Relaxed structures: Ga2Al2SbPAs2

Biaxial strain was applied to Ga2Al2SbPAs2 in the (010) plane. Positive strain is tensile. Indices refer to the conventional cell of the ordered crystal (Aem2). The atoms and the rest of the lattice relaxed, so that the only stress is the imposed one.

Ga2Al2SbPAs2 (Aem2), relaxed in WC (GPAW):
{"group": "Aem2", "cell": {"a": 8.124, "b": 8.132, "c": 11.461}, "sites": [["Al", "8d", 0.2573, 0.0127, 0.5068], ["As", "4a", 0, 0, 0.1238], ["As", "4c", 0.2551, 0.25, 0.375], ["Ga", "4c", 0.0122, 0.25, 0.2476], ["Ga", "4c", 0.4908, 0.25, 0.2401], ["P", "4b", 0.5, 0, 0.1244], ["Sb", "4c", 0.2522, 0.25, 0.8755]]}

Ga2Al2SbPAs2 (Aem2), -1.5% biaxial strain in the (010) plane, relaxed in r2SCAN (VASP):
{"group": "Aem2", "cell": {"a": 7.999, "b": 8.196, "c": 11.289}, "sites": [["Al", "8d", 0.257, 0.0133, 0.5062], ["As", "4a", 0, 0, 0.1249], ["As", "4c", 0.2547, 0.25, 0.3755], ["Ga", "4c", 0.0124, 0.25, 0.2465], ["Ga", "4c", 0.4895, 0.25, 0.2388], ["P", "4b", 0.5, 0, 0.1255], ["Sb", "4c", 0.2527, 0.25, 0.8765]]}

Ga2Al2SbPAs2 (Aem2), -1.5% biaxial strain in the (010) plane, relaxed in PBEsol (VASP):
{"group": "Aem2", "cell": {"a": 7.993, "b": 8.189, "c": 11.274}, "sites": [["Al", "8d", 0.2574, 0.0134, 0.5062], ["As", "4a", 0, 0, 0.1252], ["As", "4c", 0.2559, 0.25, 0.375], ["Ga", "4c", 0.0132, 0.25, 0.2465], ["Ga", "4c", 0.4906, 0.25, 0.2383], ["P", "4b", 0.5, 0, 0.1261], ["Sb", "4c", 0.2521, 0.25, 0.8764]]}

Ga2Al2SbPAs2 (Aem2), -3% biaxial strain in the (010) plane, relaxed in r2SCAN (VASP):
{"group": "Aem2", "cell": {"a": 7.877, "b": 8.28, "c": 11.117}, "sites": [["Al", "8d", 0.257, 0.0135, 0.5052], ["As", "4a", 0, 0, 0.1258], ["As", "4c", 0.2548, 0.25, 0.3764], ["Ga", "4c", 0.0123, 0.25, 0.2454], ["Ga", "4c", 0.4895, 0.25, 0.2375], ["P", "4b", 0.5, 0, 0.1265], ["Sb", "4c", 0.2529, 0.25, 0.878]]}

Ga2Al2SbPAs2 (Aem2), -3% biaxial strain in the (010) plane, relaxed in PBEsol (VASP):
{"group": "Aem2", "cell": {"a": 7.871, "b": 8.279, "c": 11.102}, "sites": [["Al", "8d", 0.2575, 0.0137, 0.5052], ["As", "4a", 0, 0, 0.1262], ["As", "4c", 0.2559, 0.25, 0.3759], ["Ga", "4c", 0.013, 0.25, 0.2453], ["Ga", "4c", 0.4906, 0.25, 0.237], ["P", "4b", 0.5, 0, 0.1273], ["Sb", "4c", 0.2523, 0.25, 0.8781]]}

Ga2Al2SbPAs2 (Aem2), -4.5% biaxial strain in the (010) plane, relaxed in r2SCAN (VASP):
{"group": "Aem2", "cell": {"a": 7.756, "b": 8.375, "c": 10.946}, "sites": [["Al", "8d", 0.2572, 0.0137, 0.504], ["As", "4a", 0, 0, 0.1268], ["As", "4c", 0.2557, 0.25, 0.3775], ["Ga", "4c", 0.0131, 0.25, 0.244], ["Ga", "4c", 0.4906, 0.25, 0.2361], ["P", "4b", 0.5, 0, 0.1278], ["Sb", "4c", 0.252, 0.25, 0.8798]]}

Ga2Al2SbPAs2 (Aem2), -4.5% biaxial strain in the (010) plane, relaxed in PBEsol (VASP):
{"group": "Aem2", "cell": {"a": 7.749, "b": 8.389, "c": 10.93}, "sites": [["Al", "8d", 0.2577, 0.0138, 0.5039], ["As", "4a", 0, 0, 0.1274], ["As", "4c", 0.2561, 0.25, 0.3772], ["Ga", "4c", 0.0129, 0.25, 0.2436], ["Ga", "4c", 0.4907, 0.25, 0.2352], ["P", "4b", 0.5, 0, 0.1289], ["Sb", "4c", 0.2524, 0.25, 0.8801]]}

Ga2Al2SbPAs2 (Aem2), -4.5% biaxial strain in the (010) plane, relaxed in WC (GPAW):
{"group": "Aem2", "cell": {"a": 7.759, "b": 8.421, "c": 10.946}, "sites": [["Al", "8d", 0.2575, 0.0132, 0.5035], ["As", "4a", 0, 0, 0.1269], ["As", "4c", 0.2558, 0.25, 0.3783], ["Ga", "4c", 0.0119, 0.25, 0.2437], ["Ga", "4c", 0.4913, 0.25, 0.2356], ["P", "4b", 0.5, 0, 0.1279], ["Sb", "4c", 0.2525, 0.25, 0.8807]]}

Ga2Al2SbPAs2 (Aem2), -4.5% biaxial strain in the (010) plane, other dimensions held, relaxed in r2SCAN (VASP):
{"group": "Aem2", "cell": {"a": 7.756, "b": 8.124, "c": 10.946}, "sites": [["Al", "8d", 0.2571, 0.0139, 0.5054], ["As", "4a", 0, 0, 0.1258], ["As", "4c", 0.2558, 0.25, 0.3762], ["Ga", "4c", 0.0132, 0.25, 0.2452], ["Ga", "4c", 0.4901, 0.25, 0.2369], ["P", "4b", 0.5, 0, 0.127], ["Sb", "4c", 0.2523, 0.25, 0.8781]]}

Ga2Al2SbPAs2 (Aem2), -4.5% biaxial strain in the (010) plane, other dimensions held, relaxed in PBEsol (VASP):
{"group": "Aem2", "cell": {"a": 7.749, "b": 8.11, "c": 10.93}, "sites": [["Al", "8d", 0.2575, 0.0141, 0.5054], ["As", "4a", 0, 0, 0.1261], ["As", "4c", 0.2569, 0.25, 0.3757], ["Ga", "4c", 0.0139, 0.25, 0.2451], ["Ga", "4c", 0.4911, 0.25, 0.2364], ["P", "4b", 0.5, 0, 0.1277], ["Sb", "4c", 0.2517, 0.25, 0.8781]]}
